Relaxed structures from a DFT study of Ru on Zr's site in ZrO2 (P42/nmc)

They can include metastable forms and reference structures, such as a clean host or a free molecule. Learned potentials proposed many of the starting structures, and made any amorphous part.

A periodic cell (O40RuZr19, charge +4, atomic moments summing to 1.8 μB), relaxed in r2SCAN:
60
Lattice="3.6008 7.2017 -5.2272 3.6008 7.2017 5.2272 7.2017 -3.6008 -5.2272" pbc="T T T"
O 9.997 2.861 -8.044
O 10.012 6.128 -7.991
O 8.064 4.499 -7.601
Zr 6.286 4.386 -6.463
Zr 9.941 4.461 -6.416
O 6.241 6.248 -5.514
O 6.177 2.562 -5.376
O 9.865 2.609 -5.435
O 9.808 6.261 -5.407
O 13.452 9.902 -5.435
O 4.436 4.446 -5.104
O 8.071 0.807 -5.011
O 8.056 4.405 -5.003
O 8.06 8.057 -5.036
O 11.468 8.122 -4.951
Zr 8.122 6.234 -3.961
Zr 4.482 6.276 -4.028
Zr 8.21 9.925 -4.018
Zr 8.13 2.617 -3.912
Zr 8.252 -0.892 -3.784
Zr 4.56 2.793 -3.802
Zr 11.801 9.943 -3.822
Zr 11.661 6.105 -3.701
O 6.277 6.351 -2.906
O 2.751 2.576 -2.778
O 9.937 2.639 -2.843
O 6.353 2.752 -2.801
O 9.942 9.768 -2.804
O 9.891 6.367 -2.747
O 6.44 9.863 -2.714
O 4.611 0.85 -2.561
O 4.513 4.479 -2.475
O 8.229 11.692 -2.5
O 8.13 0.882 -2.387
O 8.151 4.525 -2.382
O 8.083 7.953 -2.353
O 11.861 8.102 -2.389
O 4.732 8.141 -2.195
Ru 6.443 7.939 -1.503
Zr 6.457 11.827 -1.489
Zr 6.311 0.811 -1.323
Zr 2.783 0.874 -1.343
Zr 6.363 4.42 -1.337
Zr 2.788 4.456 -1.264
Zr 10.101 8.092 -1.347
Zr 9.831 4.613 -1.166
O 6.515 6.445 -0.383
O 6.263 2.627 -0.246
O 2.791 2.716 -0.151
O 9.534 6.472 -0.162
O 7.055 8.934 -0.14
O 5.417 10.814 0.054
O 4.668 4.563 0.155
O 8.012 4.453 0.258
O 4.341 8.06 0.347
O 0.785 0.977 0.363
Zr 4.515 6.295 1.324
Zr 8.169 6.149 1.473
O 6.309 6.43 2.31
O 4.451 8.123 3.001

A periodic cell (O40RuZr19, charge +4, atomic moments summing to 1.8 μB), relaxed in r2SCAN:
60
Lattice="3.6008 7.2017 -5.2272 3.6008 7.2017 5.2272 7.2017 -3.6008 -5.2272" pbc="T T T"
O 9.98 2.856 -8.062
O 10.023 6.088 -7.99
O 8.042 4.441 -7.618
Zr 6.236 4.5 -6.616
Zr 9.825 4.511 -6.401
O 6.226 2.767 -5.458
O 6.25 6.24 -5.511
O 9.881 2.649 -5.414
O 9.805 6.389 -5.41
O 13.441 9.984 -5.449
O 8.028 0.951 -5.041
O 8.143 4.5 -5.031
O 11.868 8.004 -5.044
O 7.927 8.156 -4.856
O 4.86 0.893 -4.372
Zr 8.118 -0.821 -3.984
Zr 4.504 6.281 -4.006
Zr 8.094 6.298 -3.983
Zr 8.136 10.052 -4.033
Zr 8.108 2.73 -3.923
Zr 4.543 2.832 -3.872
Zr 11.72 9.895 -3.923
Zr 11.615 6.293 -3.829
O 2.712 2.651 -2.941
O 6.301 6.391 -2.877
O 6.322 9.817 -2.921
O 9.849 9.783 -2.866
O 9.877 2.674 -2.791
O 6.338 2.8 -2.784
O 9.85 6.501 -2.791
O 8.105 0.884 -2.46
O 4.536 4.546 -2.471
O 8.072 11.688 -2.474
O 8.14 4.576 -2.437
O 11.79 8.198 -2.411
O 4.566 0.826 -2.182
O 4.693 8.087 -2.192
O 7.994 8.094 -2.096
Ru 6.325 8.132 -1.52
Zr 6.352 4.463 -1.365
Zr 2.779 4.594 -1.378
Zr 6.299 11.79 -1.359
Zr 6.431 0.887 -1.276
Zr 9.854 4.571 -1.275
Zr 10.074 8.155 -1.261
Zr 2.666 0.941 -1.238
O 6.394 6.759 -0.366
O 6.449 9.558 -0.41
O 2.748 2.853 -0.298
O 6.353 2.649 -0.229
O 9.887 6.317 -0.192
O 4.74 4.663 0.142
O 7.911 11.7 0.146
O 7.955 4.559 0.197
O 0.987 0.941 0.319
O 4.205 8.155 0.373
Zr 4.445 6.389 1.363
Zr 8.193 6.172 1.45
O 6.29 6.346 2.302
O 4.445 8.16 2.935

A periodic cell (O40RuZr19, charge -4), relaxed in r2SCAN:
60
Lattice="3.6008 7.2017 -5.2272 3.6008 7.2017 5.2272 7.2017 -3.6008 -5.2272" pbc="T T T"
O 9.886 2.479 -8.168
O 8.194 4.561 -7.549
Zr 6.344 4.502 -6.522
Zr 9.905 4.55 -6.431
O 6.499 2.694 -5.602
O 9.66 2.711 -5.597
O 9.883 6.357 -5.502
O 13.518 9.841 -5.501
O 6.304 6.337 -5.434
O 8.193 8.149 -5.14
O 8.106 0.824 -4.891
O 4.634 4.453 -4.907
O 8.065 4.583 -4.891
O 11.579 8.112 -4.908
Zr 8.131 -1.054 -3.962
Zr 8.063 6.455 -3.952
Zr 4.364 2.678 -3.874
Zr 8.093 2.705 -3.907
Zr 11.671 6.244 -3.946
Zr 4.554 6.344 -3.923
Zr 8.041 9.859 -3.946
Zr 11.692 9.9 -3.904
O 6.235 2.559 -2.989
O 9.945 2.88 -2.997
O 9.896 10.203 -2.965
O 6.35 -0.709 -2.879
O 9.847 6.14 -2.868
O 2.615 2.74 -2.77
O 6.325 6.051 -2.791
O 6.271 10.179 -2.807
Ru 6.304 8.113 -2.597
O 4.282 8.041 -2.519
O 8.328 8.2 -2.527
O 4.42 0.936 -2.39
O 11.592 8.102 -2.323
O 8.169 1.163 -2.222
O 8.02 4.277 -2.229
O 4.486 4.388 -2.25
O 8.095 11.878 -2.233
Zr 6.306 0.988 -1.39
Zr 9.884 4.406 -1.387
Zr 2.693 0.895 -1.268
Zr 2.64 4.512 -1.298
Zr 6.271 4.598 -1.189
Zr 9.887 8.036 -1.193
Zr 6.315 11.61 -1.187
O 6.254 2.764 -0.281
O 9.917 6.236 -0.267
O 2.678 2.671 -0.221
O 6.325 6.222 -0.029
O 6.258 9.97 -0.048
O 0.796 0.844 0.092
O 8.209 4.49 0.316
O 4.329 4.558 0.318
O 4.274 8.065 0.307
O 8.311 8.126 0.308
Zr 8.115 6.341 1.295
Zr 4.622 6.318 1.368
O 6.37 6.299 2.47
O 4.569 8.097 2.836

A periodic cell (O96RuZr47, charge -4), relaxed in r2SCAN:
144
Lattice="0 -7.2017 10.4544 7.2017 -10.8025 0 7.2017 10.8025 0" pbc="T T T"
O 0.776 0.864 0.086
O 4.619 0.92 0.065
O 4.488 -6.276 0.279
O 8.103 -6.333 0.298
O 4.505 -2.668 0.288
O 8.121 -2.71 0.307
O 11.649 -2.724 0.306
O 8.105 0.909 0.302
O 11.685 0.91 0.303
O 4.481 4.488 0.286
O 8.123 4.545 0.273
O 8.118 8.135 0.268
Zr 8.141 -8.232 1.269
Zr 8.128 -4.547 1.347
Zr 4.492 -4.448 1.329
Zr 8.092 -0.909 1.335
Zr 11.713 -0.912 1.327
Zr 0.974 -0.813 1.324
Zr 4.486 -0.772 1.262
Zr 4.46 2.606 1.281
Zr 8.083 2.744 1.31
Zr 11.722 2.735 1.317
Zr 8.12 6.35 1.322
Zr 11.685 -4.539 1.355
O 6.317 -7.974 2.313
O 2.696 -4.565 2.314
O 6.304 -4.503 2.325
O 6.292 -1.024 2.334
O 13.51 -1.006 2.306
O 9.902 2.689 2.332
O 6.291 2.889 2.283
O 6.315 6.323 2.327
O 9.895 -7.826 2.386
O 9.906 -4.404 2.356
O 2.754 -1.16 2.4
O 9.899 -0.867 2.364
Ru 2.722 0.909 2.61
O 7.923 -9.903 2.726
O 4.726 0.928 2.699
O 4.487 -6.292 2.885
O 0.921 -2.764 2.935
O 8.118 -2.705 2.924
O 11.693 -2.698 2.92
O 8.07 0.914 2.894
O 11.725 0.91 2.899
O 8.124 4.52 2.886
O 8.119 -6.152 2.967
O 4.496 -2.865 2.971
O 4.487 4.649 2.961
Zr 2.702 -6.257 3.92
Zr 6.307 -6.294 3.895
Zr 6.296 -2.726 3.907
Zr 13.517 -2.707 3.899
Zr 9.901 0.897 3.917
Zr 6.305 4.506 3.892
Zr 6.297 -9.91 3.966
Zr 9.904 -6.401 4.02
Zr 9.905 -2.744 3.954
Zr 2.71 -2.594 4.024
Zr 6.316 0.867 3.989
O 6.161 -11.726 4.919
O 6.202 -8.087 4.923
O 6.402 -0.939 4.95
O 9.91 -0.909 4.948
O 6.456 2.711 4.893
O 9.886 2.715 4.928
O 9.91 -4.555 5.002
O 2.697 -4.458 4.977
O 6.305 -4.507 4.962
O 13.506 -4.493 4.955
O 9.905 -8.047 5.171
O 2.708 -0.952 5.179
O 4.451 -9.895 5.526
O 4.463 -6.275 5.479
O 8.02 -6.332 5.532
O 11.807 -6.338 5.529
O 0.816 -2.669 5.526
O 4.579 -2.679 5.537
O 8.158 -2.735 5.537
O 11.653 -2.736 5.537
O 8.146 0.881 5.524
O 8.135 4.539 5.483
O 7.843 -9.917 5.573
O 4.764 0.905 5.574
Zr 8.163 -8.153 6.524
Zr 4.517 -8.075 6.511
Zr 11.612 -8.142 6.548
Zr 0.889 -4.487 6.521
Zr 4.504 -4.494 6.524
Zr 8.116 -4.534 6.545
Zr 11.699 -4.531 6.537
Zr 4.443 -0.861 6.535
Zr 8.1 -0.926 6.541
Zr 11.72 -0.915 6.527
Zr 8.086 2.723 6.495
Zr 8.177 -11.669 6.555
O 6.297 2.733 7.537
O 6.305 -11.714 7.559
O 2.702 -8.099 7.555
O 6.31 -8.07 7.557
O 2.696 -4.497 7.567
O 6.306 -4.518 7.558
O 9.911 -4.459 7.584
O 13.498 -4.515 7.564
O 6.3 -0.911 7.574
O 9.907 -0.896 7.573
O 9.911 -11.686 7.701
O 9.887 -8.167 7.692
O 0.901 -6.3 8.04
O 4.496 -6.295 8.034
O 8.112 -13.512 8.138
O 4.51 -9.889 8.128
O 8.151 -6.273 8.125
O 11.652 -6.302 8.122
O 4.493 -2.729 8.142
O 8.099 -2.694 8.132
O 11.714 -2.69 8.134
O 4.489 0.9 8.147
O 8.097 0.91 8.122
O 8.107 -9.921 8.151
Zr 2.701 -9.891 9.144
Zr 2.697 -6.307 9.087
Zr 6.308 -6.298 9.103
Zr 13.499 -6.318 9.109
Zr 6.302 0.901 9.141
Zr 6.307 -13.496 9.166
Zr 6.3 -9.904 9.16
Zr 9.899 -9.905 9.231
Zr 9.901 -6.298 9.21
Zr 2.703 -2.697 9.191
Zr 6.299 -2.683 9.151
Zr 9.91 -2.685 9.155
O 13.396 -8.12 10.143
O 6.368 -4.484 10.146
O 6.252 -15.306 10.155
O 6.307 -11.697 10.177
O 9.879 -11.732 10.247
O 2.719 -8.073 10.172
O 6.355 -8.1 10.165
O 9.894 -8.093 10.238
O 2.685 -4.54 10.174
O 9.897 -4.479 10.183
O 6.29 -0.887 10.182
O 9.915 -0.869 10.171

A periodic cell (O40RuZr19, charge +4, net moment 2 μB), relaxed in HSE06:
60
Lattice="3.6008 7.2017 -5.2272 3.6008 7.2017 5.2272 7.2017 -3.6008 -5.2272" pbc="T T T"
O 9.874 2.843 -8.034
O 10.01 6.052 -8.015
O 8.015 4.431 -7.594
Zr 6.225 4.355 -6.671
Zr 9.853 4.447 -6.464
O 6.276 6.226 -5.623
O 13.44 9.974 -5.466
O 9.967 2.631 -5.424
O 6.304 2.751 -5.42
O 9.944 6.322 -5.393
O 7.995 0.924 -4.997
O 8.293 4.475 -5.013
O 8.037 8.104 -4.953
O 11.868 8.051 -4.975
O 6.296 6.085 -4.199
Zr 4.231 6.257 -4.063
Zr 8.128 -0.86 -3.974
Zr 4.597 2.69 -3.952
Zr 8.364 6.288 -3.977
Zr 8.004 9.96 -3.997
Zr 8.101 2.709 -3.924
Zr 11.759 6.303 -3.882
Zr 11.624 9.867 -3.892
O 2.799 2.688 -2.895
O 6.28 10.081 -2.933
O 9.865 2.726 -2.815
O 6.322 2.795 -2.799
O 9.981 6.478 -2.766
O 9.749 9.738 -2.801
O 8.094 11.758 -2.461
O 4.603 0.844 -2.358
O 8.033 0.926 -2.401
O 4.603 4.717 -2.438
O 8.07 4.725 -2.38
O 4.909 7.834 -2.276
O 7.694 7.837 -2.267
O 11.782 8.185 -2.349
Zr 2.739 1.011 -1.379
Zr 2.812 4.578 -1.385
Zr 6.265 11.736 -1.404
Zr 6.335 0.86 -1.28
Zr 6.342 4.342 -1.259
Zr 9.895 4.562 -1.291
Zr 9.983 8.087 -1.22
Ru 6.289 8.062 -1.148
O 6.299 6.416 -0.412
O 6.291 9.701 -0.352
O 2.727 2.789 -0.311
O 6.373 2.598 -0.195
O 9.872 6.289 -0.178
O 7.878 11.622 0.144
O 4.66 4.511 0.192
O 4.508 8.113 0.247
O 0.934 0.918 0.263
O 7.963 4.515 0.274
O 8.127 8.1 0.266
Zr 4.476 6.321 1.334
Zr 8.185 6.271 1.375
O 6.311 6.375 2.3
O 4.484 8.166 2.87

A periodic cell (O40RuZr19, charge +3, net moment 1 μB), relaxed in HSE06:
60
Lattice="3.6008 7.2017 -5.2272 3.6008 7.2017 5.2272 7.2017 -3.6008 -5.2272" pbc="T T T"
O 9.997 2.854 -8.077
O 10.042 6.072 -8.008
O 8.053 4.448 -7.61
Zr 6.278 4.442 -6.566
Zr 9.836 4.468 -6.484
O 6.271 6.241 -5.586
O 13.428 9.963 -5.47
O 6.25 2.716 -5.442
O 9.957 2.68 -5.442
O 9.899 6.269 -5.387
O 8.049 0.937 -5.041
O 8.158 4.458 -5.042
O 11.829 8.02 -4.983
O 8.032 8.101 -4.852
Zr 8.175 -0.836 -3.98
Zr 4.502 6.186 -4.03
Zr 8.033 6.231 -3.982
Zr 8.105 10.014 -4.029
Zr 4.516 2.682 -3.872
Zr 8.104 2.697 -3.902
Zr 11.705 9.901 -3.95
Zr 11.572 6.319 -3.804
O 2.671 2.552 -2.982
O 6.268 5.944 -3.037
O 6.339 10.261 -3.039
O 9.899 2.604 -2.856
O 6.308 2.795 -2.857
O 9.814 9.747 -2.85
O 9.766 6.529 -2.782
O 8.018 0.941 -2.395
O 4.425 4.403 -2.428
O 8.191 4.459 -2.398
O 11.757 8.152 -2.383
O 8.183 11.799 -2.428
O 4.618 0.85 -2.285
O 4.929 8.121 -2.152
O 7.68 8.09 -2.15
Zr 6.311 4.401 -1.452
Zr 6.296 11.799 -1.451
Zr 2.703 0.898 -1.355
Zr 2.728 4.554 -1.338
Zr 9.974 8.13 -1.257
Zr 6.358 0.84 -1.205
Zr 9.85 4.557 -1.207
Ru 6.304 8.101 -1.044
O 2.739 2.756 -0.358
O 6.261 6.472 -0.429
O 6.345 9.729 -0.426
O 6.382 2.637 -0.243
O 9.911 6.329 -0.16
O 4.691 4.58 0.159
O 7.979 4.58 0.243
O 7.916 11.62 0.159
O 4.563 8.137 0.323
O 8.041 8.062 0.324
O 0.977 0.897 0.375
Zr 4.49 6.316 1.355
Zr 8.238 6.281 1.424
O 6.336 6.448 2.244
O 4.389 8.15 2.943

A periodic cell (O40RuZr19, charge +2, net moment 2 μB), relaxed in HSE06:
60
Lattice="3.6008 7.2017 -5.2272 3.6008 7.2017 5.2272 7.2017 -3.6008 -5.2272" pbc="T T T"
O 9.977 2.852 -8.091
O 10.003 6.09 -8.052
O 8.063 4.459 -7.588
Zr 6.295 4.462 -6.547
Zr 9.886 4.475 -6.504
O 6.284 6.261 -5.568
O 6.256 2.717 -5.463
O 9.951 2.679 -5.462
O 13.452 9.948 -5.483
O 9.925 6.277 -5.431
O 8.034 0.926 -5.013
O 4.35 4.456 -5.031
O 8.173 4.47 -5.013
O 11.812 8.055 -4.961
O 8.051 8.094 -4.877
Zr 8.157 -0.85 -3.955
Zr 4.51 6.222 -3.99
Zr 8.049 6.243 -3.956
Zr 8.096 9.973 -3.991
Zr 4.504 2.702 -3.898
Zr 8.103 2.697 -3.901
Zr 11.608 6.319 -3.854
Zr 11.706 9.899 -3.933
O 2.674 2.574 -2.963
O 6.281 5.941 -3.028
O 6.326 10.271 -3.035
O 9.907 2.594 -2.869
O 6.301 2.807 -2.872
O 9.833 9.751 -2.864
O 9.803 6.512 -2.825
O 8.018 0.942 -2.368
O 4.424 4.417 -2.397
O 8.189 4.46 -2.37
O 11.747 8.141 -2.361
O 8.185 11.785 -2.397
O 4.598 0.863 -2.306
O 4.891 8.118 -2.195
O 7.718 8.099 -2.194
Zr 2.705 0.899 -1.358
Zr 6.305 4.434 -1.423
Zr 6.3 11.765 -1.422
Zr 2.713 4.533 -1.32
Zr 9.924 8.124 -1.277
Zr 6.333 0.865 -1.221
Zr 9.873 4.532 -1.223
Ru 6.304 8.099 -1.058
O 6.278 6.436 -0.374
O 6.332 9.764 -0.377
O 2.724 2.736 -0.343
O 6.359 2.652 -0.256
O 9.887 6.32 -0.204
O 4.655 4.542 0.197
O 0.957 0.901 0.35
O 7.997 4.543 0.266
O 4.562 8.119 0.299
O 8.046 8.079 0.299
Zr 4.502 6.295 1.328
Zr 8.2 6.281 1.373
O 6.331 6.424 2.267
O 4.41 8.137 2.923

A periodic cell (O40RuZr19, charge +1, net moment 3 μB), relaxed in HSE06:
60
Lattice="3.6008 7.2017 -5.2272 3.6008 7.2017 5.2272 7.2017 -3.6008 -5.2272" pbc="T T T"
O 9.949 2.811 -8.112
O 8.092 4.486 -7.57
Zr 9.945 4.474 -6.573
Zr 6.306 4.488 -6.521
O 6.314 6.308 -5.574
O 6.195 2.679 -5.499
O 10.024 2.711 -5.499
O 13.473 9.931 -5.503
O 9.99 6.228 -5.45
O 8.086 0.938 -4.998
O 4.453 4.526 -5.008
O 8.132 4.451 -5
O 8.124 8.066 -4.87
O 11.754 8.081 -4.942
Zr 8.166 -0.838 -3.936
Zr 8.111 2.696 -3.886
Zr 4.495 2.77 -3.929
Zr 8.052 6.225 -3.936
Zr 4.525 6.29 -3.949
Zr 11.643 6.336 -3.851
Zr 8.094 9.905 -3.948
Zr 11.71 9.897 -3.942
O 6.293 5.934 -3.053
O 6.324 10.259 -3.051
O 2.69 2.617 -2.96
O 9.927 2.615 -2.914
O 6.293 2.777 -2.913
O 9.871 9.783 -2.884
O 6.39 -1.06 -2.848
O 9.827 6.455 -2.849
O 4.428 4.421 -2.379
O 8.193 11.773 -2.38
O 4.588 0.842 -2.291
O 8.037 0.949 -2.347
O 8.186 4.444 -2.349
O 11.729 8.109 -2.343
O 4.812 8.089 -2.162
O 7.805 8.106 -2.16
Zr 2.707 0.893 -1.396
Zr 6.3 4.441 -1.41
Zr 6.323 11.756 -1.41
Zr 2.712 4.502 -1.295
Zr 9.876 8.118 -1.347
Zr 6.332 0.857 -1.224
Zr 9.89 4.533 -1.224
Ru 6.308 8.095 -0.938
O 6.253 6.272 -0.44
O 6.361 9.922 -0.438
O 2.706 2.683 -0.345
O 6.347 2.661 -0.277
O 9.827 6.365 -0.223
O 4.563 4.465 0.218
O 8.062 4.511 0.284
O 0.891 0.926 0.358
O 4.736 8.113 0.361
O 7.877 8.082 0.363
Zr 4.524 6.221 1.298
Zr 8.176 6.255 1.374
O 6.329 6.379 2.264
O 4.43 8.154 2.937

A periodic cell (O40RuZr19, net moment 2 μB), relaxed in HSE06:
60
Lattice="3.6008 7.2017 -5.2272 3.6008 7.2017 5.2272 7.2017 -3.6008 -5.2272" pbc="T T T"
O 9.946 2.778 -8.105
O 8.119 4.49 -7.55
Zr 10.027 4.481 -6.564
Zr 6.347 4.488 -6.511
O 6.309 6.315 -5.565
O 6.252 2.687 -5.494
O 9.972 2.701 -5.495
O 9.971 6.254 -5.468
O 13.489 9.921 -5.496
O 8.108 0.913 -4.955
O 4.464 4.517 -4.97
O 8.111 4.474 -4.956
O 8.125 8.07 -4.896
O 11.741 8.091 -4.922
Zr 8.168 -0.871 -3.912
Zr 8.115 2.694 -3.897
Zr 4.503 2.756 -3.92
Zr 4.528 6.302 -3.929
Zr 8.056 6.252 -3.91
Zr 11.653 6.324 -3.879
Zr 8.101 9.886 -3.924
Zr 11.716 9.894 -3.913
O 2.686 2.614 -2.963
O 6.292 5.947 -3.034
O 6.332 10.252 -3.039
O 6.374 -1.013 -2.86
O 9.933 2.627 -2.906
O 6.297 2.766 -2.906
O 9.849 6.411 -2.862
O 9.885 9.818 -2.876
O 4.575 0.871 -2.302
O 8.054 0.957 -2.319
O 4.427 4.409 -2.34
O 8.177 4.438 -2.321
O 11.711 8.105 -2.323
O 8.202 11.785 -2.342
O 4.741 8.09 -2.223
O 7.886 8.117 -2.22
Zr 2.71 0.893 -1.386
Zr 6.294 4.452 -1.385
Zr 6.339 11.742 -1.385
Zr 2.68 4.499 -1.284
Zr 9.806 8.11 -1.337
Zr 6.329 0.872 -1.236
Zr 9.902 4.515 -1.236
Ru 6.313 8.095 -0.933
O 6.292 6.26 -0.41
O 6.328 9.93 -0.415
O 2.711 2.673 -0.338
O 6.335 2.668 -0.268
O 9.852 6.335 -0.242
O 0.892 0.917 0.332
O 4.555 4.471 0.256
O 8.082 4.497 0.303
O 4.613 8.097 0.319
O 8.006 8.095 0.323
Zr 4.526 6.232 1.305
Zr 8.173 6.264 1.343
O 6.342 6.381 2.265
O 4.45 8.129 2.924

A periodic cell (O40RuZr19, charge -1, net moment 1 μB), relaxed in HSE06:
60
Lattice="3.6008 7.2017 -5.2272 3.6008 7.2017 5.2272 7.2017 -3.6008 -5.2272" pbc="T T T"
O 9.929 2.749 -8.114
O 8.115 4.497 -7.532
Zr 10.039 4.501 -6.595
Zr 6.347 4.495 -6.483
O 6.281 2.665 -5.516
O 9.928 2.733 -5.515
O 6.307 6.342 -5.539
O 9.948 6.265 -5.514
O 13.514 9.884 -5.504
O 4.545 4.518 -4.95
O 8.162 0.906 -4.916
O 8.046 4.495 -4.917
O 8.143 8.087 -4.933
O 11.645 8.123 -4.906
Zr 8.15 -0.895 -3.909
Zr 4.477 2.74 -3.931
Zr 8.103 2.701 -3.899
Zr 4.523 6.318 -3.919
Zr 8.055 6.292 -3.906
Zr 11.683 6.321 -3.922
Zr 8.084 9.883 -3.918
Zr 11.706 9.9 -3.886
O 6.288 6.008 -2.993
O 6.317 10.195 -2.994
O 6.343 -0.969 -2.899
O 2.678 2.638 -2.923
O 6.28 2.734 -2.916
O 9.927 2.667 -2.917
O 9.865 6.368 -2.901
O 9.88 9.851 -2.888
O 4.541 0.887 -2.331
O 8.063 0.963 -2.295
O 4.422 4.43 -2.326
O 8.148 4.439 -2.295
O 4.678 8.094 -2.304
O 7.93 8.105 -2.304
O 11.692 8.105 -2.306
O 8.186 11.771 -2.328
Zr 2.703 0.9 -1.381
Zr 6.269 4.488 -1.374
Zr 9.771 8.1 -1.367
Zr 6.341 11.714 -1.372
Zr 6.307 0.908 -1.256
Zr 2.658 4.505 -1.259
Zr 9.902 4.489 -1.255
Ru 6.304 8.099 -0.967
O 2.7 2.659 -0.312
O 6.297 2.716 -0.275
O 6.315 6.197 -0.291
O 9.863 6.335 -0.288
O 6.294 10.003 -0.293
O 0.863 0.913 0.295
O 4.46 4.482 0.276
O 8.164 4.477 0.322
O 4.574 8.098 0.281
O 8.033 8.104 0.282
Zr 4.53 6.261 1.297
Zr 8.128 6.278 1.304
O 6.33 6.361 2.305
O 4.466 8.113 2.897

A periodic cell (O40RuZr19, charge -2, net moment 2 μB), relaxed in HSE06:
60
Lattice="3.6008 7.2017 -5.2272 3.6008 7.2017 5.2272 7.2017 -3.6008 -5.2272" pbc="T T T"
O 9.875 2.615 -8.144
O 8.115 4.504 -7.55
Zr 9.978 4.516 -6.598
Zr 6.34 4.511 -6.475
O 9.893 2.727 -5.554
O 9.956 6.292 -5.552
O 6.407 2.698 -5.547
O 6.361 6.348 -5.524
O 13.57 9.855 -5.534
O 8.17 0.888 -4.909
O 4.632 4.505 -4.927
O 8.082 4.524 -4.907
O 8.174 8.108 -4.897
O 11.646 8.113 -4.921
Zr 8.092 -0.956 -3.953
Zr 4.458 2.72 -3.903
Zr 8.089 2.693 -3.924
Zr 4.475 6.326 -3.933
Zr 8.031 6.313 -3.888
Zr 11.669 6.305 -3.945
Zr 8.054 9.895 -3.895
Zr 11.666 9.883 -3.9
O 6.249 6.068 -2.959
O 6.265 10.137 -2.972
O 6.306 -0.836 -2.91
O 2.65 2.658 -2.897
O 6.287 2.74 -2.918
O 9.931 2.702 -2.946
O 9.862 6.327 -2.926
O 9.873 9.869 -2.894
O 4.409 8.089 -2.54
O 4.493 0.954 -2.279
O 8.079 1.02 -2.281
O 4.425 4.414 -2.303
O 8.118 4.463 -2.291
O 7.987 8.106 -2.295
O 11.66 8.069 -2.312
O 8.162 11.741 -2.318
Zr 2.661 0.909 -1.365
Zr 6.252 4.505 -1.358
Zr 6.321 11.672 -1.359
Zr 6.295 0.927 -1.286
Zr 2.629 4.502 -1.279
Zr 9.9 4.455 -1.31
Zr 9.782 8.092 -1.328
Ru 6.249 8.095 -1.058
O 2.71 2.66 -0.296
O 6.319 2.741 -0.277
O 9.959 6.271 -0.326
O 6.386 6.163 -0.201
O 6.365 10.02 -0.206
O 0.921 0.877 0.179
O 4.504 8.092 0.214
O 4.443 4.498 0.291
O 8.257 4.459 0.33
O 8.354 8.105 0.389
Zr 4.536 6.289 1.28
Zr 8.107 6.283 1.288
O 6.321 6.355 2.336
O 4.475 8.104 2.825

A periodic cell (O40RuZr19, charge -3, net moment 1 μB), relaxed in HSE06:
60
Lattice="3.6008 7.2017 -5.2272 3.6008 7.2017 5.2272 7.2017 -3.6008 -5.2272" pbc="T T T"
O 9.893 2.583 -8.172
O 8.169 4.527 -7.566
Zr 9.991 4.516 -6.625
Zr 6.382 4.5 -6.472
O 6.469 2.644 -5.607
O 9.732 2.752 -5.609
O 9.827 6.309 -5.601
O 6.331 6.366 -5.487
O 13.549 9.818 -5.548
O 8.122 8.148 -5.046
O 8.218 0.856 -4.889
O 4.686 4.473 -4.94
O 7.987 4.541 -4.89
O 11.472 8.122 -4.899
Zr 8.128 -0.994 -3.954
Zr 8.104 2.699 -3.959
Zr 8.082 6.39 -3.953
Zr 4.382 2.717 -3.892
Zr 4.537 6.304 -3.908
Zr 11.724 6.307 -3.922
Zr 8.071 9.897 -3.91
Zr 11.703 9.898 -3.929
O 6.325 -0.771 -2.952
O 6.243 2.704 -2.971
O 9.966 2.697 -2.972
O 6.321 6.075 -2.958
O 9.886 6.169 -2.952
O 6.287 10.126 -2.957
O 9.914 10.019 -2.943
O 2.645 2.788 -2.777
O 4.411 8.081 -2.538
O 8.199 8.118 -2.539
O 4.458 0.937 -2.391
O 8.088 1.066 -2.276
O 8.12 4.336 -2.277
O 4.444 4.462 -2.327
O 11.64 8.076 -2.337
O 8.164 11.743 -2.327
Zr 6.267 4.496 -1.432
Zr 9.817 8.082 -1.397
Zr 6.341 11.706 -1.432
Zr 2.705 0.898 -1.335
Zr 6.289 0.942 -1.327
Zr 9.92 4.455 -1.329
Zr 2.625 4.499 -1.245
O 9.979 6.289 -0.372
O 2.677 2.633 -0.259
O 6.262 2.781 -0.319
Ru 6.299 8.101 -0.189
O 6.364 6.066 -0.133
O 6.245 10.136 -0.133
O 0.884 0.852 0.181
O 4.322 4.527 0.287
O 8.336 4.475 0.327
O 4.302 8.083 0.256
O 8.296 8.114 0.257
Zr 4.628 6.282 1.336
Zr 8.09 6.285 1.306
O 6.364 6.213 2.45
O 4.551 8.064 2.836

A periodic cell (O40RuZr19, charge -4), relaxed in HSE06:
60
Lattice="3.6008 7.2017 -5.2272 3.6008 7.2017 5.2272 7.2017 -3.6008 -5.2272" pbc="T T T"
O 9.897 2.202 -8.384
O 8.255 4.453 -7.661
Zr 6.358 4.506 -6.497
Zr 9.889 4.735 -6.403
O 9.626 2.75 -5.779
O 6.554 2.665 -5.661
O 13.738 9.824 -5.667
O 6.255 6.313 -5.483
O 9.728 6.538 -5.37
O 11.683 8.197 -5.07
O 8.089 4.614 -4.964
O 8.088 0.797 -4.943
O 4.785 4.384 -4.867
O 7.83 8.134 -4.825
Zr 8.134 2.698 -4.065
Zr 4.533 6.272 -4.019
Zr 11.681 6.377 -4.045
Zr 8.081 9.918 -3.947
Zr 8.09 -0.987 -3.804
Zr 8.081 6.39 -3.787
Zr 11.668 9.887 -3.85
Zr 4.42 2.662 -3.744
O 9.941 2.877 -3.126
O 6.364 2.687 -2.973
O 9.87 10.217 -2.984
O 6.248 6.106 -2.889
O 9.967 6.089 -2.871
O 6.253 -0.71 -2.814
O 2.545 2.69 -2.778
O 6.324 9.947 -2.817
O 4.135 7.877 -2.577
O 8.198 1.103 -2.428
O 8.34 8.093 -2.433
O 11.519 8.12 -2.404
O 8.094 4.488 -2.329
O 8.109 11.85 -2.262
O 4.505 1.163 -2.151
O 4.48 4.287 -2.201
Zr 6.426 0.995 -1.416
Zr 9.954 4.398 -1.437
Zr 2.6 4.504 -1.329
Zr 6.301 4.559 -1.329
Ru 5.329 8.943 -1.297
Zr 6.29 11.576 -1.296
Zr 2.713 0.953 -1.199
Zr 9.837 7.988 -1.174
O 6.157 2.716 -0.293
O 2.682 2.739 -0.208
O 9.884 6.155 -0.238
O 6.352 6.124 -0.054
O 6.459 10.008 -0.005
O 0.981 0.916 0.237
O 8.214 4.344 0.194
O 4.329 8.08 0.303
O 4.285 4.58 0.364
O 8.371 8.071 0.48
Zr 8.128 6.156 1.194
Zr 4.702 6.281 1.417
O 6.495 6.285 2.454
O 4.601 7.908 2.903
